Relaxed structures: Li2TiN2

One point defect at a time was put into Li2TiN2: Ti vacancy; H interstitial; O interstitial. The perfect cell has 45 atoms. Its lattice was held, and the atoms relaxed.

A neutral Ti vacancy in Li2TiN2 (P-3m1), 45-atom cell, spin-polarized, relaxed in r2SCAN:
{"group": "R-3m", "cell": {"a": 9.194, "c": 16.118}, "sites": [["Li", "18h", 0.1059, 0.2117, 0.5432], ["Li", "18h", 0.1066, 0.2132, 0.8829], ["Li", "18h", 0.1075, 0.5537, 0.8743], ["N", "18h", 0.0923, 0.5461, 0.7376], ["N", "18h", 0.1101, 0.2203, 0.7388], ["N", "18h", 0.1106, 0.2212, 0.4042], ["Ti", "6c", 0, 0, 0.328], ["Ti", "18f", 0, 0.3332, 0]]}

A neutral Ti vacancy in Li2TiN2 (P-3m1), 45-atom cell, spin-polarized, relaxed in PBEsol (doubtful):
{"group": "R-3m", "cell": {"a": 9.142, "c": 16.138}, "sites": [["Li", "18h", 0.1044, 0.2089, 0.8831], ["Li", "18h", 0.1046, 0.5523, 0.8758], ["Li", "18h", 0.106, 0.212, 0.5437], ["N", "18h", 0.0898, 0.5449, 0.7379], ["N", "18h", 0.1091, 0.2183, 0.4027], ["N", "18h", 0.1107, 0.5553, 0.4053], ["Ti", "6c", 0, 0, 0.3304], ["Ti", "18f", 0, 0.3282, 0]]}

A neutral H interstitial in Li2TiN2 (P-3m1), 45-atom cell, spin-polarized, relaxed in r2SCAN:
{"group": "R-3m", "cell": {"a": 9.194, "c": 16.118}, "sites": [["H", "3b", 0, 0, 0.5], ["Li", "18h", 0.1079, 0.5539, 0.8746], ["Li", "18h", 0.1079, 0.2159, 0.5452], ["Li", "18h", 0.1111, 0.2221, 0.8767], ["N", "18h", 0.1086, 0.5543, 0.068], ["N", "18h", 0.1104, 0.5552, 0.7375], ["N", "18h", 0.1106, 0.2211, 0.7385], ["Ti", "3a", 0, 0, 0], ["Ti", "6c", 0, 0, 0.3275], ["Ti", "18f", 0, 0.3345, 0]]}

A neutral H interstitial in Li2TiN2 (P-3m1), 45-atom cell, spin-polarized, relaxed in PBEsol:
{"group": "R-3m", "cell": {"a": 9.142, "c": 16.138}, "sites": [["H", "3b", 0, 0, 0.5], ["Li", "18h", 0.1077, 0.5539, 0.8753], ["Li", "18h", 0.1081, 0.2161, 0.5458], ["Li", "18h", 0.111, 0.222, 0.8772], ["N", "18h", 0.1091, 0.5546, 0.0676], ["N", "18h", 0.1106, 0.5553, 0.7372], ["N", "18h", 0.1107, 0.2215, 0.7382], ["Ti", "3a", 0, 0, 0], ["Ti", "6c", 0, 0, 0.3278], ["Ti", "18f", 0, 0.3342, 0]]}

A neutral O interstitial in Li2TiN2 (P-3m1), 45-atom cell, relaxed in r2SCAN:
{"group": "R-3m", "cell": {"a": 9.194, "c": 16.118}, "sites": [["Li", "18h", 0.1046, 0.2092, 0.547], ["Li", "18h", 0.1051, 0.5526, 0.8741], ["Li", "18h", 0.1108, 0.2216, 0.8759], ["N", "18h", 0.1051, 0.5525, 0.063], ["N", "18h", 0.1104, 0.5552, 0.7379], ["N", "18h", 0.111, 0.2219, 0.74], ["O", "3b", 0, 0, 0.5], ["Ti", "3a", 0, 0, 0], ["Ti", "6c", 0, 0, 0.3248], ["Ti", "18f", 0, 0.3335, 0]]}

A neutral O interstitial in Li2TiN2 (P-3m1), 45-atom cell, relaxed in PBEsol:
{"group": "R-3m", "cell": {"a": 9.142, "c": 16.138}, "sites": [["Li", "18h", 0.1055, 0.211, 0.5474], ["Li", "18h", 0.1056, 0.5528, 0.8751], ["Li", "18h", 0.1107, 0.2214, 0.8763], ["N", "18h", 0.1059, 0.5529, 0.0629], ["N", "18h", 0.1108, 0.5554, 0.7377], ["N", "18h", 0.1109, 0.5554, 0.4061], ["O", "3b", 0, 0, 0.5], ["Ti", "3a", 0, 0, 0], ["Ti", "6c", 0, 0, 0.3262], ["Ti", "18f", 0, 0.3332, 0]]}
